Relaxed structures: ZrTi3Co2Ni2Ge4

Hydrostatic pressure was applied to ZrTi3Co2Ni2Ge4. The atoms and the lattice relaxed at each pressure.

ZrTi3Co2Ni2Ge4 (Pm), at 1.5 GPa, relaxed in r2SCAN:
{"group": "Pm", "cell": {"a": 6.3, "b": 3.76, "c": 7.083, "beta": 90.32}, "sites": [["Co", "1b", 0.3654, 0.5, 0.0583], ["Co", "1b", 0.8609, 0.5, 0.4399], ["Ge", "1a", 0.2596, 0, 0.8866], ["Ge", "1a", 0.7649, 0, 0.6215], ["Ge", "1b", 0.2255, 0.5, 0.3844], ["Ge", "1b", 0.7467, 0.5, 0.11], ["Ni", "1a", 0.1382, 0, 0.565], ["Ni", "1a", 0.6393, 0, 0.9341], ["Ti", "1a", 0.0199, 0, 0.1901], ["Ti", "1b", 0.4776, 0.5, 0.6948], ["Ti", "1b", 0.9823, 0.5, 0.8076], ["Zr", "1a", 0.5198, 0, 0.3075]]}

ZrTi3Co2Ni2Ge4 (Pm), at 1.5 GPa, relaxed in PBEsol:
{"group": "Pm", "cell": {"a": 6.244, "b": 3.739, "c": 7.069, "beta": 90.34}, "sites": [["Co", "1b", 0.3628, 0.5, 0.0586], ["Co", "1b", 0.8583, 0.5, 0.4407], ["Ge", "1a", 0.2604, 0, 0.8847], ["Ge", "1a", 0.7648, 0, 0.6231], ["Ge", "1b", 0.2252, 0.5, 0.3827], ["Ge", "1b", 0.7467, 0.5, 0.1117], ["Ni", "1a", 0.1396, 0, 0.564], ["Ni", "1a", 0.6414, 0, 0.9354], ["Ti", "1a", 0.0217, 0, 0.188], ["Ti", "1b", 0.4767, 0.5, 0.6932], ["Ti", "1b", 0.9812, 0.5, 0.8086], ["Zr", "1a", 0.5212, 0, 0.3093]]}

ZrTi3Co2Ni2Ge4 (Pm), at 1.5 GPa, relaxed in r2SCAN+rVV10:
{"group": "Pm", "cell": {"a": 6.281, "b": 3.748, "c": 7.068, "beta": 90.34}, "sites": [["Co", "1b", 0.3652, 0.5, 0.0584], ["Co", "1b", 0.8608, 0.5, 0.4401], ["Ge", "1a", 0.2597, 0, 0.8863], ["Ge", "1a", 0.7649, 0, 0.6219], ["Ge", "1b", 0.2255, 0.5, 0.3842], ["Ge", "1b", 0.7467, 0.5, 0.1102], ["Ni", "1a", 0.1382, 0, 0.5648], ["Ni", "1a", 0.6394, 0, 0.9343], ["Ti", "1a", 0.0202, 0, 0.1897], ["Ti", "1b", 0.4774, 0.5, 0.6945], ["Ti", "1b", 0.9821, 0.5, 0.808], ["Zr", "1a", 0.52, 0, 0.3078]]}

ZrTi3Co2Ni2Ge4 (Pm), at 1.5 GPa, relaxed in HSE06:
{"group": "Pm", "cell": {"a": 6.306, "b": 3.748, "c": 7.041, "beta": 90.36}, "sites": [["Co", "1b", 0.3697, 0.5, 0.0582], ["Co", "1b", 0.8667, 0.5, 0.4395], ["Ge", "1a", 0.2563, 0, 0.8889], ["Ge", "1a", 0.7629, 0, 0.6187], ["Ge", "1b", 0.2282, 0.5, 0.3862], ["Ge", "1b", 0.7488, 0.5, 0.1088], ["Ni", "1a", 0.1351, 0, 0.5656], ["Ni", "1a", 0.6355, 0, 0.9329], ["Ti", "1a", 0.019, 0, 0.1939], ["Ti", "1b", 0.4772, 0.5, 0.6967], ["Ti", "1b", 0.982, 0.5, 0.8067], ["Zr", "1a", 0.5185, 0, 0.3039]]}

ZrTi3Co2Ni2Ge4 (Pm), at 3 GPa, relaxed in r2SCAN:
{"group": "Pm", "cell": {"a": 6.28, "b": 3.75, "c": 7.068, "beta": 90.32}, "sites": [["Co", "1b", 0.365, 0.5, 0.0584], ["Co", "1b", 0.8605, 0.5, 0.44], ["Ge", "1a", 0.2597, 0, 0.8863], ["Ge", "1a", 0.7649, 0, 0.6218], ["Ge", "1b", 0.2254, 0.5, 0.3842], ["Ge", "1b", 0.7468, 0.5, 0.1101], ["Ni", "1a", 0.1384, 0, 0.5649], ["Ni", "1a", 0.6396, 0, 0.9342], ["Ti", "1a", 0.0202, 0, 0.1897], ["Ti", "1b", 0.4775, 0.5, 0.6945], ["Ti", "1b", 0.9821, 0.5, 0.8079], ["Zr", "1a", 0.52, 0, 0.3079]]}

ZrTi3Co2Ni2Ge4 (Pm), at 3 GPa, relaxed in PBEsol:
{"group": "Pm", "cell": {"a": 6.225, "b": 3.728, "c": 7.054, "beta": 90.35}, "sites": [["Co", "1b", 0.3625, 0.5, 0.0587], ["Co", "1b", 0.858, 0.5, 0.4407], ["Ge", "1a", 0.2604, 0, 0.8845], ["Ge", "1a", 0.7647, 0, 0.6234], ["Ge", "1b", 0.2252, 0.5, 0.3825], ["Ge", "1b", 0.7468, 0.5, 0.1118], ["Ni", "1a", 0.1398, 0, 0.564], ["Ni", "1a", 0.6416, 0, 0.9355], ["Ti", "1a", 0.022, 0, 0.1877], ["Ti", "1b", 0.4765, 0.5, 0.6929], ["Ti", "1b", 0.981, 0.5, 0.8088], ["Zr", "1a", 0.5214, 0, 0.3095]]}

ZrTi3Co2Ni2Ge4 (Pm), at 3 GPa, relaxed in r2SCAN+rVV10:
{"group": "Pm", "cell": {"a": 6.262, "b": 3.738, "c": 7.052, "beta": 90.34}, "sites": [["Co", "1b", 0.3648, 0.5, 0.0584], ["Co", "1b", 0.8604, 0.5, 0.4401], ["Ge", "1a", 0.2597, 0, 0.886], ["Ge", "1a", 0.7649, 0, 0.6221], ["Ge", "1b", 0.2254, 0.5, 0.384], ["Ge", "1b", 0.7468, 0.5, 0.1103], ["Ni", "1a", 0.1385, 0, 0.5647], ["Ni", "1a", 0.6397, 0, 0.9344], ["Ti", "1a", 0.0205, 0, 0.1893], ["Ti", "1b", 0.4772, 0.5, 0.6942], ["Ti", "1b", 0.982, 0.5, 0.8083], ["Zr", "1a", 0.5202, 0, 0.3082]]}

ZrTi3Co2Ni2Ge4 (Pm), at 3 GPa, relaxed in HSE06:
{"group": "Pm", "cell": {"a": 6.286, "b": 3.737, "c": 7.025, "beta": 90.37}, "sites": [["Co", "1b", 0.3693, 0.5, 0.0583], ["Co", "1b", 0.8662, 0.5, 0.4395], ["Ge", "1a", 0.2564, 0, 0.8887], ["Ge", "1a", 0.763, 0, 0.619], ["Ge", "1b", 0.2281, 0.5, 0.3859], ["Ge", "1b", 0.7488, 0.5, 0.109], ["Ni", "1a", 0.1355, 0, 0.5656], ["Ni", "1a", 0.6358, 0, 0.933], ["Ti", "1a", 0.0192, 0, 0.1934], ["Ti", "1b", 0.4771, 0.5, 0.6964], ["Ti", "1b", 0.9819, 0.5, 0.807], ["Zr", "1a", 0.5187, 0, 0.3042]]}

ZrTi3Co2Ni2Ge4 (Pm), at 4.5 GPa, relaxed in r2SCAN:
{"group": "Pm", "cell": {"a": 6.26, "b": 3.739, "c": 7.052, "beta": 90.33}, "sites": [["Co", "1b", 0.3646, 0.5, 0.0585], ["Co", "1b", 0.8601, 0.5, 0.44], ["Ge", "1a", 0.2598, 0, 0.8861], ["Ge", "1a", 0.7649, 0, 0.6221], ["Ge", "1b", 0.2253, 0.5, 0.384], ["Ge", "1b", 0.7468, 0.5, 0.1103], ["Ni", "1a", 0.1387, 0, 0.5649], ["Ni", "1a", 0.6399, 0, 0.9344], ["Ti", "1a", 0.0205, 0, 0.1893], ["Ti", "1b", 0.4773, 0.5, 0.6942], ["Ti", "1b", 0.982, 0.5, 0.8082], ["Zr", "1a", 0.5202, 0, 0.3081]]}

ZrTi3Co2Ni2Ge4 (Pm), at 4.5 GPa, relaxed in PBEsol:
{"group": "Pm", "cell": {"a": 6.206, "b": 3.719, "c": 7.038, "beta": 90.35}, "sites": [["Co", "1b", 0.3622, 0.5, 0.0587], ["Co", "1b", 0.8577, 0.5, 0.4407], ["Ge", "1a", 0.2604, 0, 0.8843], ["Ge", "1a", 0.7647, 0, 0.6236], ["Ge", "1b", 0.2252, 0.5, 0.3824], ["Ge", "1b", 0.7469, 0.5, 0.1119], ["Ni", "1a", 0.14, 0, 0.5639], ["Ni", "1a", 0.6418, 0, 0.9356], ["Ti", "1a", 0.0222, 0, 0.1874], ["Ti", "1b", 0.4764, 0.5, 0.6927], ["Ti", "1b", 0.9809, 0.5, 0.809], ["Zr", "1a", 0.5216, 0, 0.3098]]}

ZrTi3Co2Ni2Ge4 (Pm), at 4.5 GPa, relaxed in r2SCAN+rVV10:
{"group": "Pm", "cell": {"a": 6.243, "b": 3.728, "c": 7.037, "beta": 90.35}, "sites": [["Co", "1b", 0.3644, 0.5, 0.0585], ["Co", "1b", 0.86, 0.5, 0.4401], ["Ge", "1a", 0.2598, 0, 0.8858], ["Ge", "1a", 0.7649, 0, 0.6224], ["Ge", "1b", 0.2254, 0.5, 0.3838], ["Ge", "1b", 0.7469, 0.5, 0.1104], ["Ni", "1a", 0.1387, 0, 0.5647], ["Ni", "1a", 0.64, 0, 0.9345], ["Ti", "1a", 0.0207, 0, 0.1889], ["Ti", "1b", 0.4771, 0.5, 0.6939], ["Ti", "1b", 0.9819, 0.5, 0.8085], ["Zr", "1a", 0.5204, 0, 0.3084]]}

ZrTi3Co2Ni2Ge4 (Pm), at 4.5 GPa, relaxed in HSE06:
{"group": "Pm", "cell": {"a": 6.267, "b": 3.728, "c": 7.011, "beta": 90.37}, "sites": [["Co", "1b", 0.369, 0.5, 0.0584], ["Co", "1b", 0.8658, 0.5, 0.4395], ["Ge", "1a", 0.2565, 0, 0.8885], ["Ge", "1a", 0.763, 0, 0.6192], ["Ge", "1b", 0.2279, 0.5, 0.3857], ["Ge", "1b", 0.7488, 0.5, 0.1091], ["Ni", "1a", 0.1358, 0, 0.5655], ["Ni", "1a", 0.6361, 0, 0.9331], ["Ti", "1a", 0.0194, 0, 0.193], ["Ti", "1b", 0.4769, 0.5, 0.6961], ["Ti", "1b", 0.9818, 0.5, 0.8073], ["Zr", "1a", 0.5188, 0, 0.3045]]}

ZrTi3Co2Ni2Ge4 (Pm), at 6 GPa, relaxed in r2SCAN:
{"group": "Pm", "cell": {"a": 6.241, "b": 3.73, "c": 7.037, "beta": 90.34}, "sites": [["Co", "1b", 0.3642, 0.5, 0.0586], ["Co", "1b", 0.8598, 0.5, 0.4401], ["Ge", "1a", 0.2598, 0, 0.8858], ["Ge", "1a", 0.7649, 0, 0.6223], ["Ge", "1b", 0.2253, 0.5, 0.3838], ["Ge", "1b", 0.7469, 0.5, 0.1104], ["Ni", "1a", 0.1389, 0, 0.5648], ["Ni", "1a", 0.6401, 0, 0.9345], ["Ti", "1a", 0.0207, 0, 0.189], ["Ti", "1b", 0.4772, 0.5, 0.6939], ["Ti", "1b", 0.9819, 0.5, 0.8084], ["Zr", "1a", 0.5203, 0, 0.3084]]}

ZrTi3Co2Ni2Ge4 (Pm), at 6 GPa, relaxed in PBEsol:
{"group": "Pm", "cell": {"a": 6.188, "b": 3.709, "c": 7.024, "beta": 90.36}, "sites": [["Co", "1b", 0.3619, 0.5, 0.0588], ["Co", "1b", 0.8574, 0.5, 0.4407], ["Ge", "1a", 0.2603, 0, 0.8841], ["Ge", "1a", 0.7647, 0, 0.6238], ["Ge", "1b", 0.2252, 0.5, 0.3823], ["Ge", "1b", 0.747, 0.5, 0.1119], ["Ni", "1a", 0.1402, 0, 0.5639], ["Ni", "1a", 0.642, 0, 0.9357], ["Ti", "1a", 0.0225, 0, 0.1871], ["Ti", "1b", 0.4762, 0.5, 0.6925], ["Ti", "1b", 0.9808, 0.5, 0.8091], ["Zr", "1a", 0.5218, 0, 0.31]]}

ZrTi3Co2Ni2Ge4 (Pm), at 6 GPa, relaxed in r2SCAN+rVV10:
{"group": "Pm", "cell": {"a": 6.224, "b": 3.719, "c": 7.023, "beta": 90.35}, "sites": [["Co", "1b", 0.3641, 0.5, 0.0586], ["Co", "1b", 0.8597, 0.5, 0.4402], ["Ge", "1a", 0.2598, 0, 0.8856], ["Ge", "1a", 0.7649, 0, 0.6226], ["Ge", "1b", 0.2253, 0.5, 0.3837], ["Ge", "1b", 0.7469, 0.5, 0.1105], ["Ni", "1a", 0.1389, 0, 0.5646], ["Ni", "1a", 0.6402, 0, 0.9346], ["Ti", "1a", 0.0209, 0, 0.1886], ["Ti", "1b", 0.477, 0.5, 0.6936], ["Ti", "1b", 0.9817, 0.5, 0.8087], ["Zr", "1a", 0.5205, 0, 0.3087]]}

ZrTi3Co2Ni2Ge4 (Pm), at 6 GPa, relaxed in HSE06:
{"group": "Pm", "cell": {"a": 6.249, "b": 3.718, "c": 6.996, "beta": 90.38}, "sites": [["Co", "1b", 0.3687, 0.5, 0.0585], ["Co", "1b", 0.8654, 0.5, 0.4396], ["Ge", "1a", 0.2566, 0, 0.8883], ["Ge", "1a", 0.763, 0, 0.6195], ["Ge", "1b", 0.2278, 0.5, 0.3855], ["Ge", "1b", 0.7489, 0.5, 0.1093], ["Ni", "1a", 0.1361, 0, 0.5655], ["Ni", "1a", 0.6364, 0, 0.9333], ["Ti", "1a", 0.0196, 0, 0.1926], ["Ti", "1b", 0.4768, 0.5, 0.6958], ["Ti", "1b", 0.9817, 0.5, 0.8075], ["Zr", "1a", 0.519, 0, 0.3048]]}
